Relaxed structures: UPtSn

In UPtSn, every Sn atom was replaced by Ge, In or Pb. Each began in the structure of UPtSn, and the atoms and the lattice relaxed within its symmetry.

UPtSn (P-62m), spin-polarized, relaxed in r2SCAN:
{"group": "P-62m", "cell": {"a": 7.478, "c": 4.196}, "sites": [["Pt", "1b", 0, 0, 0.5], ["Pt", "2c", "1/3", "2/3", 0], ["Sn", "3f", 0, 0.7499, 0], ["U", "3g", 0, 0.421, 0.5]]}

UPtGe (P-62m), spin-polarized, relaxed in r2SCAN (doubtful):
{"group": "P-62m", "cell": {"a": 7.189, "c": 4.073}, "sites": [["Ge", "3f", 0, 0.7552, 0], ["Pt", "1b", 0, 0, 0.5], ["Pt", "2c", "1/3", "2/3", 0], ["U", "3g", 0, 0.4265, 0.5]]}

UPtIn (P-62m), spin-polarized, relaxed in PBEsol:
{"group": "P-62m", "cell": {"a": 7.259, "c": 4.128}, "sites": [["In", "3f", 0, 0.7511, 0], ["Pt", "1b", 0, 0, 0.5], ["Pt", "2c", "1/3", "2/3", 0], ["U", "3g", 0, 0.4188, 0.5]]}

UPtPb (P-62m), spin-polarized, relaxed in r2SCAN:
{"group": "P-62m", "cell": {"a": 7.685, "c": 4.175}, "sites": [["Pb", "3f", 0, 0.746, 0], ["Pt", "1b", 0, 0, 0.5], ["Pt", "2c", "1/3", "2/3", 0], ["U", "3g", 0, 0.4171, 0.5]]}
